Relaxed structures: CaSe

In CaSe, one Se atom in 16 was replaced by P, Cl or As. All runs used one cell of 32 atoms, in which the atoms and the lattice relaxed.

P substituting for Se in CaSe (Fm-3m), 1 in 16, spin-polarized, relaxed in PBE (VASP):
{"group": "Im-3m", "cell": {"a": 11.917}, "sites": [["Ca", "8c", 0.25, 0.25, 0.25], ["Ca", "12d", 0, 0.25, 0.5], ["Ca", "12e", 0, 0, 0.2466], ["P", "2a", 0, 0, 0], ["Se", "6b", 0, 0, 0.5], ["Se", "24h", 0, 0.2502, 0.2502]]}

Cl substituting for Se in CaSe (Fm-3m), 1 in 16, relaxed in PBE (VASP):
{"group": "Im-3m", "cell": {"a": 11.898}, "sites": [["Ca", "8c", 0.25, 0.25, 0.25], ["Ca", "12d", 0, 0.25, 0.5], ["Ca", "12e", 0, 0, 0.2565], ["Cl", "2a", 0, 0, 0], ["Se", "6b", 0, 0, 0.5], ["Se", "24h", 0, 0.2484, 0.2484]]}

As substituting for Se in CaSe (Fm-3m), 1 in 16, spin-polarized, relaxed in PBE (VASP):
{"group": "Im-3m", "cell": {"a": 11.938}, "sites": [["As", "2a", 0, 0, 0], ["Ca", "8c", 0.25, 0.25, 0.25], ["Ca", "12d", 0, 0.25, 0.5], ["Ca", "12e", 0, 0, 0.2503], ["Se", "6b", 0, 0, 0.5], ["Se", "24h", 0, 0.2505, 0.2505]]}
